Relaxed structures: CoAl3

In CoAl3, one Al atom in 24 was replaced by Si, Ga or Pb. All runs used one cell of 32 atoms, in which the atoms and the lattice relaxed.

Si substituting for Al in CoAl3 (Pm-3m), 1 in 24, relaxed in PBEsol (VASP):
{"group": "P4/mmm", "cell": {"a": 7.525, "c": 7.483}, "sites": [["Al", "1b", 0, 0, 0.5], ["Al", "1c", 0.5, 0.5, 0], ["Al", "1d", 0.5, 0.5, 0.5], ["Al", "2e", 0, 0.5, 0.5], ["Al", "2f", 0, 0.5, 0], ["Al", "8s", 0, 0.2491, 0.2483], ["Al", "8t", 0.2497, 0.5, 0.2502], ["Co", "4j", 0.2462, 0.2462, 0], ["Co", "4k", 0.2494, 0.2494, 0.5], ["Si", "1a", 0, 0, 0]]}

Ga substituting for Al in CoAl3 (Pm-3m), 1 in 24, relaxed in PBEsol (VASP):
{"group": "P4/mmm", "cell": {"a": 7.54, "c": 7.49}, "sites": [["Al", "1b", 0, 0, 0.5], ["Al", "1c", 0.5, 0.5, 0], ["Al", "1d", 0.5, 0.5, 0.5], ["Al", "2e", 0, 0.5, 0.5], ["Al", "2f", 0, 0.5, 0], ["Al", "8s", 0, 0.25, 0.2497], ["Al", "8t", 0.25, 0.5, 0.2499], ["Co", "4j", 0.2515, 0.2515, 0], ["Co", "4k", 0.2499, 0.2499, 0.5], ["Ga", "1a", 0, 0, 0]]}

Pb substituting for Al in CoAl3 (Pm-3m), 1 in 24, relaxed in PBEsol (VASP):
{"group": "P4/mmm", "cell": {"a": 7.6, "c": 7.612}, "sites": [["Al", "1b", 0, 0, 0.5], ["Al", "1c", 0.5, 0.5, 0], ["Al", "1d", 0.5, 0.5, 0.5], ["Al", "2e", 0, 0.5, 0.5], ["Al", "2f", 0, 0.5, 0], ["Al", "8s", 0, 0.2566, 0.2621], ["Al", "8t", 0.2514, 0.5, 0.251], ["Co", "4j", 0.2642, 0.2642, 0], ["Co", "4k", 0.2497, 0.2497, 0.5], ["Pb", "1a", 0, 0, 0]]}
